Relaxed structures: YScTa2Ir4Sb4

In YScTa2Ir4Sb4, a fraction x of the Sb atoms was replaced by P. Every composition used one cell of 12 atoms with 4 of these sites, and the atoms and the lattice relaxed.

YScTa2Ir4Sb4 (Pm), relaxed in HSE06 (VASP):
{"group": "Pm", "cell": {"a": 6.275, "b": 4.44, "c": 8.888, "beta": 90.23}, "sites": [["Ir", "1a", 0.2288, 0, 0.1418], ["Ir", "1a", 0.2718, 0, 0.6133], ["Ir", "1b", 0.7446, 0.5, 0.8548], ["Ir", "1b", 0.7732, 0.5, 0.3906], ["Sb", "1a", 0.4976, 0, 0.8736], ["Sb", "1a", 0.5156, 0, 0.3736], ["Sb", "1b", 0.0215, 0.5, 0.6312], ["Sb", "1b", 0.9938, 0.5, 0.1211], ["Sc", "1a", 0.9993, 0, 0.8755], ["Ta", "1a", 0.0101, 0, 0.3786], ["Ta", "1b", 0.5141, 0.5, 0.6219], ["Y", "1b", 0.4987, 0.5, 0.1242]]}

YScTa2Ir4Sb4 (Pm), relaxed in PBEsol (VASP):
{"group": "Pm", "cell": {"a": 6.265, "b": 4.434, "c": 8.873, "beta": 90.22}, "sites": [["Ir", "1a", 0.2292, 0, 0.1405], ["Ir", "1a", 0.2718, 0, 0.6136], ["Ir", "1b", 0.7446, 0.5, 0.8558], ["Ir", "1b", 0.7735, 0.5, 0.3903], ["Sb", "1a", 0.4972, 0, 0.8745], ["Sb", "1a", 0.5159, 0, 0.3729], ["Sb", "1b", 0.0218, 0.5, 0.6319], ["Sb", "1b", 0.9935, 0.5, 0.1202], ["Sc", "1a", 0.9995, 0, 0.8751], ["Ta", "1a", 0.0098, 0, 0.3788], ["Ta", "1b", 0.5133, 0.5, 0.6218], ["Y", "1b", 0.499, 0.5, 0.1246]]}

YScTa2Ir4Sb4 (Pm), relaxed in r2SCAN (VASP):
{"group": "Pm", "cell": {"a": 6.303, "b": 4.46, "c": 8.936, "beta": 90.25}, "sites": [["Ir", "1a", 0.2275, 0, 0.1421], ["Ir", "1a", 0.2725, 0, 0.6131], ["Ir", "1b", 0.7444, 0.5, 0.8544], ["Ir", "1b", 0.7739, 0.5, 0.391], ["Sb", "1a", 0.4977, 0, 0.8735], ["Sb", "1a", 0.5157, 0, 0.3733], ["Sb", "1b", 0.0219, 0.5, 0.6317], ["Sb", "1b", 0.9934, 0.5, 0.1207], ["Sc", "1a", 0.9994, 0, 0.8754], ["Ta", "1a", 0.0101, 0, 0.3791], ["Ta", "1b", 0.5143, 0.5, 0.6216], ["Y", "1b", 0.4985, 0.5, 0.1242]]}

YScTa2Ir4Sb3P (Pm), relaxed in PBEsol (VASP):
{"group": "Pm", "cell": {"a": 6.231, "b": 4.361, "c": 8.796, "beta": 90.79}, "sites": [["Ir", "1a", 0.2267, 0, 0.1414], ["Ir", "1a", 0.2795, 0, 0.6237], ["Ir", "1b", 0.7359, 0.5, 0.8565], ["Ir", "1b", 0.7733, 0.5, 0.3902], ["P", "1a", 0.5111, 0, 0.8642], ["Sb", "1a", 0.5146, 0, 0.3731], ["Sb", "1b", 0.0212, 0.5, 0.6354], ["Sb", "1b", 0.9877, 0.5, 0.1209], ["Sc", "1a", 0.0017, 0, 0.8764], ["Ta", "1a", 0.0128, 0, 0.3808], ["Ta", "1b", 0.5121, 0.5, 0.6249], ["Y", "1b", 0.4927, 0.5, 0.1125]]}

YScTa2Ir4Sb3P (Pm), relaxed in r2SCAN (VASP):
{"group": "Pm", "cell": {"a": 6.27, "b": 4.384, "c": 8.868, "beta": 91.01}, "sites": [["Ir", "1a", 0.2231, 0, 0.1453], ["Ir", "1a", 0.2804, 0, 0.6227], ["Ir", "1b", 0.7373, 0.5, 0.855], ["Ir", "1b", 0.7728, 0.5, 0.391], ["P", "1a", 0.5141, 0, 0.8616], ["Sb", "1a", 0.5142, 0, 0.3734], ["Sb", "1b", 0.0217, 0.5, 0.6354], ["Sb", "1b", 0.9862, 0.5, 0.1219], ["Sc", "1a", 0.0033, 0, 0.877], ["Ta", "1a", 0.0121, 0, 0.3815], ["Ta", "1b", 0.5133, 0.5, 0.6244], ["Y", "1b", 0.4909, 0.5, 0.1109]]}

YScTa2Ir4Sb2P2 (Pm), relaxed in PBEsol (VASP):
{"group": "Pm", "cell": {"a": 6.077, "b": 4.319, "c": 8.729, "beta": 90.22}, "sites": [["Ir", "1a", 0.2181, 0, 0.863], ["Ir", "1a", 0.2555, 0, 0.3835], ["Ir", "1b", 0.7581, 0.5, 0.1529], ["Ir", "1b", 0.7816, 0.5, 0.6046], ["P", "1b", 0.01, 0.5, 0.8746], ["P", "1b", 0.0133, 0.5, 0.3696], ["Sb", "1a", 0.4959, 0, 0.1259], ["Sb", "1a", 0.5103, 0, 0.627], ["Sc", "1a", 0.0004, 0, 0.1263], ["Ta", "1a", 0.007, 0, 0.6187], ["Ta", "1b", 0.5053, 0.5, 0.377], ["Y", "1b", 0.5135, 0.5, 0.8768]]}

YScTa2Ir4Sb2P2 (Pm), relaxed in r2SCAN (VASP):
{"group": "Pm", "cell": {"a": 6.113, "b": 4.343, "c": 8.804, "beta": 90.35}, "sites": [["Ir", "1a", 0.2178, 0, 0.8614], ["Ir", "1a", 0.2566, 0, 0.3842], ["Ir", "1b", 0.7551, 0.5, 0.1562], ["Ir", "1b", 0.7818, 0.5, 0.6037], ["P", "1b", 0.0125, 0.5, 0.3698], ["P", "1b", 0.0127, 0.5, 0.8722], ["Sb", "1a", 0.4945, 0, 0.1268], ["Sb", "1a", 0.5106, 0, 0.6269], ["Sc", "1a", 0.9991, 0, 0.1259], ["Ta", "1a", 0.0077, 0, 0.618], ["Ta", "1b", 0.5054, 0.5, 0.3777], ["Y", "1b", 0.5154, 0.5, 0.8773]]}

YScTa2Ir4SbP3 (Pm), relaxed in PBEsol (VASP):
{"group": "Pm", "cell": {"a": 6.009, "b": 4.272, "c": 8.564, "beta": 90.23}, "sites": [["Ir", "1a", 0.2241, 0, 0.1441], ["Ir", "1a", 0.2638, 0, 0.6064], ["Ir", "1b", 0.766, 0.5, 0.8518], ["Ir", "1b", 0.7688, 0.5, 0.3934], ["P", "1a", 0.5014, 0, 0.3753], ["P", "1b", 0.0069, 0.5, 0.1217], ["P", "1b", 0.0136, 0.5, 0.6284], ["Sb", "1a", 0.5027, 0, 0.875], ["Sc", "1a", 0.0098, 0, 0.8732], ["Ta", "1a", 0.996, 0, 0.3799], ["Ta", "1b", 0.5068, 0.5, 0.6179], ["Y", "1b", 0.5093, 0.5, 0.133]]}

YScTa2Ir4SbP3 (Pm), relaxed in r2SCAN (VASP):
{"group": "Pm", "cell": {"a": 6.047, "b": 4.296, "c": 8.631, "beta": 90.11}, "sites": [["Ir", "1a", 0.2226, 0, 0.1447], ["Ir", "1a", 0.2652, 0, 0.6061], ["Ir", "1b", 0.7631, 0.5, 0.849], ["Ir", "1b", 0.7708, 0.5, 0.3942], ["P", "1a", 0.5009, 0, 0.3755], ["P", "1b", 0.0085, 0.5, 0.1231], ["P", "1b", 0.0129, 0.5, 0.6285], ["Sb", "1a", 0.5015, 0, 0.8744], ["Sc", "1a", 0.0081, 0, 0.8735], ["Ta", "1a", 0.9975, 0, 0.3805], ["Ta", "1b", 0.5077, 0.5, 0.6171], ["Y", "1b", 0.5103, 0.5, 0.1332]]}

YScTa2Ir4P4 (Pm), relaxed in PBEsol (VASP):
{"group": "Pm", "cell": {"a": 5.938, "b": 4.198, "c": 8.474, "beta": 90.78}, "sites": [["Ir", "1a", 0.2245, 0, 0.1441], ["Ir", "1a", 0.2675, 0, 0.616], ["Ir", "1b", 0.7557, 0.5, 0.8544], ["Ir", "1b", 0.7658, 0.5, 0.3917], ["P", "1a", 0.5028, 0, 0.3749], ["P", "1a", 0.5135, 0, 0.8669], ["P", "1b", 0.003, 0.5, 0.1217], ["P", "1b", 0.0118, 0.5, 0.6317], ["Sc", "1a", 0.0125, 0, 0.8744], ["Ta", "1a", 0.0001, 0, 0.3813], ["Ta", "1b", 0.5063, 0.5, 0.6217], ["Y", "1b", 0.5058, 0.5, 0.1212]]}

YScTa2Ir4P4 (Pm), relaxed in r2SCAN (VASP):
{"group": "Pm", "cell": {"a": 5.972, "b": 4.221, "c": 8.545, "beta": 90.92}, "sites": [["Ir", "1a", 0.2215, 0, 0.147], ["Ir", "1a", 0.2687, 0, 0.6153], ["Ir", "1b", 0.7552, 0.5, 0.8523], ["Ir", "1b", 0.766, 0.5, 0.3927], ["P", "1a", 0.5017, 0, 0.3748], ["P", "1a", 0.5152, 0, 0.8652], ["P", "1b", 0.0033, 0.5, 0.1222], ["P", "1b", 0.0116, 0.5, 0.632], ["Sc", "1a", 0.0134, 0, 0.8748], ["Ta", "1a", 0.9998, 0, 0.3822], ["Ta", "1b", 0.5072, 0.5, 0.6209], ["Y", "1b", 0.5055, 0.5, 0.1205]]}
